Relaxed structures: VN

Films of VN with (11-20) faces were cut to different thicknesses. Each has the bulk's composition, and bare surfaces. The in-plane lattice was held at the bulk's, and all atoms relaxed.

The (11-20) surface of VN (P-6m2), 4.1 Å film, relaxed in PBE (VASP):
6
Lattice="2.6481 0 0 0 4.7497 0 0 0 15.742" pbc="T T F"
N 0 0.701 6.577
V 1.324 4.079 6.606
V 1.324 1.554 7.871
N 0 3.136 7.871
V 1.324 4.079 9.136
N 0 0.701 9.165

The (11-20) surface of VN (P-6m2), 5.5 Å film, relaxed in PBE (VASP):
8
Lattice="2.6481 0 0 0 4.7497 0 0 0 17.113" pbc="T T F"
N 0 0.698 6.606
V 1.324 4.084 6.618
N 0 3.146 7.824
V 1.324 1.572 7.851
N 0 0.771 9.289
V 1.324 3.947 9.262
V 1.324 1.709 10.495
N 0 3.073 10.507

The (11-20) surface of VN (P-6m2), 6.9 Å film, relaxed in PBE (VASP):
10
Lattice="2.6481 0 0 0 4.7497 0 0 0 18.484" pbc="T T F"
N 0 0.693 6.604
V 1.324 4.078 6.613
N 0 3.149 7.845
V 1.324 1.575 7.857
N 0 0.801 9.242
V 1.324 3.959 9.242
V 1.324 1.575 10.627
N 0 3.149 10.639
N 0 0.693 11.88
V 1.324 4.078 11.871

The (11-20) surface of VN (P-6m2), 8.2 Å film, relaxed in PBE (VASP):
12
Lattice="2.6481 0 0 0 4.7497 0 0 0 19.855" pbc="T T F"
N 0 0.694 6.6
V 1.324 4.077 6.607
N 0 3.147 7.847
V 1.324 1.572 7.854
V 1.324 3.962 9.244
N 0 0.797 9.255
V 1.324 1.587 10.611
N 0 3.172 10.6
N 0 0.772 12.008
V 1.324 3.946 12.001
V 1.324 1.703 13.248
N 0 3.069 13.255
